Relaxed structures: Be2ZnSe3

In Be2ZnSe3, every Zn atom was replaced by Cd or Hg. Each began in the structure of Be2ZnSe3, and the atoms and the lattice relaxed within its symmetry.

Be2ZnSe3 (Cc), relaxed in HSE06 (VASP):
{"group": "Cc", "cell": {"a": 6.512, "b": 11.321, "c": 6.497, "beta": 109.05}, "sites": [["Be", "4a", 0.0022, 0.2547, 0.5018], ["Be", "4a", 0.4998, 0.0833, 0.5011], ["Se", "4a", 0.103, 0.4185, 0.3672], ["Se", "4a", 0.1358, 0.2632, 0.8693], ["Se", "4a", 0.1407, 0.0962, 0.3944], ["Zn", "4a", 0, 0.0865, 0.9994]]}

Be2ZnSe3 (Cc), relaxed in PBEsol (VASP):
{"group": "Cc", "cell": {"a": 6.481, "b": 11.26, "c": 6.47, "beta": 109.12}, "sites": [["Be", "4a", 0.0004, 0.4168, 0.0012], ["Be", "4a", 0.0018, 0.2545, 0.5019], ["Se", "4a", 0.1042, 0.4184, 0.3675], ["Se", "4a", 0.1353, 0.2625, 0.8695], ["Se", "4a", 0.1399, 0.0954, 0.3936], ["Zn", "4a", 0, 0.0863, 0.9996]]}

Be2CdSe3 (Cc), relaxed in PBEsol (VASP):
{"group": "Cc", "cell": {"a": 6.638, "b": 11.611, "c": 6.573, "beta": 108.19}, "sites": [["Be", "4a", 0.0038, 0.2587, 0.5041], ["Be", "4a", 0.4988, 0.0839, 0.5021], ["Cd", "4a", 0.497, 0.4127, 0.4923], ["Se", "4a", 0.0848, 0.4206, 0.3622], ["Se", "4a", 0.1456, 0.2729, 0.8667], ["Se", "4a", 0.1517, 0.1069, 0.4057]]}

Be2CdSe3 (Cc), relaxed in r2SCAN (VASP):
{"group": "Cc", "cell": {"a": 6.687, "b": 11.702, "c": 6.615, "beta": 108.13}, "sites": [["Be", "4a", 0.0048, 0.2586, 0.504], ["Be", "4a", 0.4978, 0.0841, 0.502], ["Cd", "4a", 0.4969, 0.4128, 0.4919], ["Se", "4a", 0.085, 0.4207, 0.3627], ["Se", "4a", 0.1455, 0.2728, 0.8673], ["Se", "4a", 0.1515, 0.107, 0.4054]]}

Be2HgSe3 (Cc), relaxed in PBEsol (VASP):
{"group": "Cc", "cell": {"a": 6.649, "b": 11.622, "c": 6.594, "beta": 108.2}, "sites": [["Be", "4a", 0.0042, 0.2587, 0.5053], ["Be", "4a", 0.4996, 0.084, 0.5023], ["Hg", "4a", 0.495, 0.4125, 0.4908], ["Se", "4a", 0.0817, 0.4206, 0.3609], ["Se", "4a", 0.1472, 0.2742, 0.8664], ["Se", "4a", 0.1539, 0.108, 0.4077]]}

Be2HgSe3 (Cc), relaxed in r2SCAN (VASP):
{"group": "Cc", "cell": {"a": 6.699, "b": 11.712, "c": 6.631, "beta": 108.11}, "sites": [["Be", "4a", 0.0054, 0.2587, 0.5055], ["Be", "4a", 0.4985, 0.0844, 0.5024], ["Hg", "4a", 0.4944, 0.413, 0.4891], ["Se", "4a", 0.0819, 0.4208, 0.3617], ["Se", "4a", 0.1475, 0.2739, 0.8674], ["Se", "4a", 0.1539, 0.1084, 0.4071]]}

Be2CdSe3 (Cc), held on the lattice of Be2ZnSe3, relaxed in HSE06 (VASP):
{"group": "Cc", "cell": {"a": 6.512, "b": 11.321, "c": 6.497, "beta": 109.05}, "sites": [["Be", "4a", 0.0038, 0.2599, 0.5059], ["Be", "4a", 0.4994, 0.0845, 0.5041], ["Cd", "4a", 0.4973, 0.4139, 0.4889], ["Se", "4a", 0.0818, 0.4216, 0.3626], ["Se", "4a", 0.1471, 0.2739, 0.8675], ["Se", "4a", 0.1522, 0.1097, 0.4041]]}

Be2CdSe3 (Cc), held on the lattice of Be2ZnSe3, relaxed in PBEsol (VASP):
{"group": "Cc", "cell": {"a": 6.481, "b": 11.26, "c": 6.47, "beta": 109.12}, "sites": [["Be", "4a", 0.0002, 0.4154, 0.0047], ["Be", "4a", 0.0033, 0.26, 0.5067], ["Cd", "4a", 0.4971, 0.4144, 0.4883], ["Se", "4a", 0.0818, 0.4217, 0.3625], ["Se", "4a", 0.1471, 0.2736, 0.8676], ["Se", "4a", 0.152, 0.1099, 0.4034]]}

Be2CdSe3 (Cc), held on the lattice of Be2ZnSe3, relaxed in r2SCAN (VASP):
{"group": "Cc", "cell": {"a": 6.52, "b": 11.329, "c": 6.508, "beta": 109.11}, "sites": [["Be", "4a", 0.004, 0.2599, 0.5063], ["Be", "4a", 0.4994, 0.0847, 0.5044], ["Cd", "4a", 0.4971, 0.4144, 0.4882], ["Se", "4a", 0.0822, 0.4217, 0.363], ["Se", "4a", 0.147, 0.2734, 0.868], ["Se", "4a", 0.1518, 0.1098, 0.4033]]}
